Relaxed structures: BN

In a sheet of BN, every B atom was replaced by Al or Ga. Each began in the structure of BN, and the atoms and the in-plane lattice relaxed within its symmetry.

A sheet of BN, relaxed in PBE+D3 (GPAW):
2
Lattice="-1.2556 -2.1748 0 2.5112 0 0 0 0 13" pbc="T T F"
N 1.256 -0.725 6.5
B 0 0 6.5

A sheet of AlN, relaxed in PBE+D3 (GPAW):
2
Lattice="-1.5664 -2.713 0 3.1327 0 0 0 0 13" pbc="T T F"
N 1.566 -0.904 6.5
Al 0 0 6.5

A sheet of AlN, relaxed in PBE (CP2K):
2
Lattice="-1.5581 -2.6987 0 3.1162 0 0 0 0 13" pbc="T T F"
N 1.558 -0.9 6.5
Al 0 0 6.5

A sheet of GaN, relaxed in PBE+D3 (GPAW):
2
Lattice="-1.6334 -2.8291 0 3.2667 0 0 0 0 13" pbc="T T F"
N 1.633 -0.943 6.5
Ga 0 0 6.5

A sheet of GaN, relaxed in PBE (CP2K):
2
Lattice="-1.6118 -2.7917 0 3.2236 0 0 0 0 13" pbc="T T F"
N 1.612 -0.931 6.5
Ga 0 0 6.5
